Computed properties of MgHg2S3 (Cm)

MgHg2S3 was built from CdHg2S3 (Cc) by replacing Cd by Mg, then rearranging the Mg and Hg atoms into a pattern of space group Cm.

Structure relaxed by HSE06 in the program VASP. Relaxed separately: r2SCAN (VASP) and the machine-learned potential SevenNet-l3i5.

Computing times, on virtual CPUs of a shared Intel Xeon server
Method | k-points | One run
HSE06 (VASP) | 2×2×2 | 6.9 min on 2 CPUs
r2SCAN (VASP) | 4×4×4 | 3.9 min on 2 CPUs
LAK (VASP) | 4×4×4 | 5.5 min on 2 CPUs
SCAN+rVV10 (VASP) | 4×4×4 | 3.4 min on 6 CPUs
r2SCAN0 (VASP) | 3×3×2 | 2.3 min on 16 CPUs
SevenNet-l3i5 | n/a | 1.1 s on 1 CPU
One run is the wall time to compute the 12-atom cell from scratch, at fixed geometry with those k-points, plus any analysis of its bands, orbitals and charges, which differs between methods. Semilocal runs correct the energies, forces and stresses of HSE06 (VASP) for a coarse k-mesh, and a single run's time leaves them out.

Spin-orbit coupling is left out of the properties listed below, though the crystal holds Hg. The formation energy's elemental references include the S8 molecule. The HSE06 k-mesh is coarse, which can put its gap about 0.05 eV off.

Property | Method and value
Band gap (eV) | HSE06 gives 1.43, r2SCAN gives 0.82
Formation energy (eV/atom) | HSE06 gives −0.653, r2SCAN gives −0.673, SevenNet-l3i5 gives −0.545
Volume per atom (Å³) | HSE06 gives 24.87, r2SCAN gives 24.89, SevenNet-l3i5 gives 25.79
Bulk modulus (GPa) | SevenNet-l3i5 gives 47

In HSE06 the gap is direct; the valence edge is mainly S p and Hg d; the conduction edge is mainly Hg s and S s. r2SCAN0 typically makes a semiconductor's gap 0.7 eV too wide. The hybrid r2SCAN0 in the program VASP disagrees on the band gap, giving 2.18 eV. Local-orbital PBEsol in the program GPAW disagrees on the band gap, giving 0.37 eV.

At 0 K, SevenNet-l3i5 finds no imaginary vibration at the zone centre. In HSE06 another ordering, of space group Cm, lies 2 meV/atom lower.

The crystal is monoclinic (Cm). Its primitive cell in fractional coordinates:
a, b, c = 7.158, 7.158, 7.135 Å; α, β, γ = 99.62°, 99.62°, 120.01°
S 0.8578 0.3672 0.8858
S 0.365 0.8744 0.3817
S 0.6961 0.5373 0.3653
S 0.546 0.7103 0.8868
S 0.0279 0.2055 0.3653
S 0.2009 0.0554 0.8868
Mg 0.573 0.415 0.9998
Mg 0.9056 0.0824 0.9998
Hg 0.4094 0.5805 0.5062
Hg 0.0711 0.9188 0.5062
Hg 0.7435 0.2529 0.5054
Hg 0.2399 0.7493 0.0009